LiSbZr2O6 (C2/m)

This crystal was built from LiBiZr2O6 (C2/m; itself made from PbTiO3 by substitution) by replacing Bi by Sb.

How was it computed?
We optimised the atoms and lattice with plane-wave PBEsol in VASP, keeping the symmetry. We then ran the hybrid HSE06@PBE (GPAW) on the result. For comparison we relaxed it with the machine-learned potential MACE-MPA-0.

Computing times, on virtual CPUs of a shared server
Method | k-points | One run
PBEsol (VASP) | 5×5×5 | not given
r2SCAN (VASP) | 5×5×5 | not given
HSE06@PBE (GPAW) | 3×3×3 | 24 min on 8 CPUs
MACE-MPA-0 | n/a | under 1 s on 1 CPU
One run is the wall time to compute the 20-atom cell from scratch, at fixed geometry with those k-points, plus any analysis of its bands, orbitals and charges, which differs between methods.

An atom moved by 1.5 Å as the cell relaxed, so its bonds may not be those that it was built with. The cell's proportions changed by 24% as it relaxed. A machine-learned potential finds that this structure, once disturbed, distorts and gains at least 9 meV per atom.

What does the calculation predict?
Property | Method and value
Band gap (eV) | PBEsol gives 2.32, HSE06@PBE gives 3.76
Formation energy (eV/atom) | PBEsol gives −2.636, MACE-MPA-0 gives −2.667
Volume per atom (Å³) | PBEsol gives 16.19, MACE-MPA-0 gives 17.82
Harmonic-mean electron mass (m_e) | PBEsol gives 0.790

In PBEsol the gap is direct; the valence edge is mainly O p; the conduction edge is mainly Sb p.

What is known of its stability?
At 0 K, MACE-MPA-0 finds it unstable, with imaginary vibration at the zone centre (down to 111i cm⁻¹).

Where are the atoms?
Monoclinic, C2/m (No. 12), with a = 19.467 Å, b = 3.440 Å, c = 12.777 Å, β = 130.8°
Li 4i (0.2708, 0, 0.5830)
O 4i (0.4590, 0, 0.3757), 4i (0.1563, 0, 0.6704), 4i (0.2760, 0, 0.4366), 4i (0.8941, 0, 0.0777), 4i (0.3057, 0, 0.1111), 4i (0.0604, 0, 0.3953)
Zr 4i (0.3862, 0, 0.4667), 4i (0.0792, 0, 0.7312)
Sb 4i (0.6876, 0, 0.0407)